Zr3Ge2Sn (P3m1)

This crystal was derived from Si3Ge2Sn (P3m1; itself made from Ge by substitution) by replacing Si by Zr.

How was it computed?
We optimised the atoms and lattice with plane-wave r2SCAN in our DFT code, keeping the symmetry. We then ran the hybrid HSE06 (our DFT code) on the result. For comparison we relaxed it with PBEsol (our DFT code).

Computing times, on virtual CPUs of a shared AMD EPYC server
Method | k-points | One run
r2SCAN (our DFT code) | 8×8×2 | 87 s on 1 CPU
r2SCAN (GPAW) | 8×8×2 | not given
PBEsol (our DFT code) | 8×8×2 | 46 s on 1 CPU
r2SCAN (our DFT code, second run) | 8×8×2 | 58 s on 1 CPU
mBEEF (VASP) | 8×8×2 | not given
HSE06 (our DFT code) | 8×8×2 | 84 s on 8 CPUs
HISS (our DFT code) | 5×5×1 | 76 s on 2 CPUs
HSE06 (VASP) | 5×5×1 | not given
One run is the wall time to compute the 12-atom cell from scratch, at fixed geometry with those k-points, plus any analysis of its bands, orbitals and charges, which differs between methods.

An atom moved by 1.5 Å as the cell relaxed, so its bonds may not be those that it was built with. The cell's proportions changed by 46% as it relaxed. A machine-learned potential finds that this structure, once disturbed, distorts and gains at least 396 meV per atom. HSE06 tends to make a metal's bands too wide and its moments too large, so a GGA is often nearer to measurement. The density of states is a broadened average over interpolated bands, and can be 20% or more from the value at the Fermi level itself.

Where are the atoms?
The crystal is trigonal (P3m1). Its primitive cell in fractional coordinates:
a, b, c = 4.584, 4.584, 15.569 Å; α, β, γ = 90°, 90°, 120°
Zr 0.3333 0.6667 0.2443
Zr 0.6667 0.3333 0.1237
Zr 0.6667 0.3333 0.3531
Zr 0 0 0.3339
Zr 0.3333 0.6667 0.6356
Zr 0 0 0.8211
Ge 0 0 0.9975
Ge 0.3333 0.6667 0.0677
Ge 0 0 0.5876
Ge 0.6667 0.3333 0.9079
Sn 0.3333 0.6667 0.4459
Sn 0.6667 0.3333 0.7316

What does the calculation predict?
Property | Method and value
Formation energy (eV/atom) | r2SCAN gives 0.073, PBEsol gives 0.025
Volume per atom (Å³) | r2SCAN gives 23.61, PBEsol gives 22.62
Density of states within 0.4 eV of E_F (states/eV per atom) | r2SCAN gives 0.63, HSE06 gives 0.50, PBEsol gives 0.70

It has no band gap in r2SCAN, and the states at the Fermi level are mainly Zr d. It has none in HSE06 either. The machine-learned potential MACE-MPA-0 has no result, as it relaxes the crystal to another structure.

What is known of its stability?
In r2SCAN it is unstable against its elements.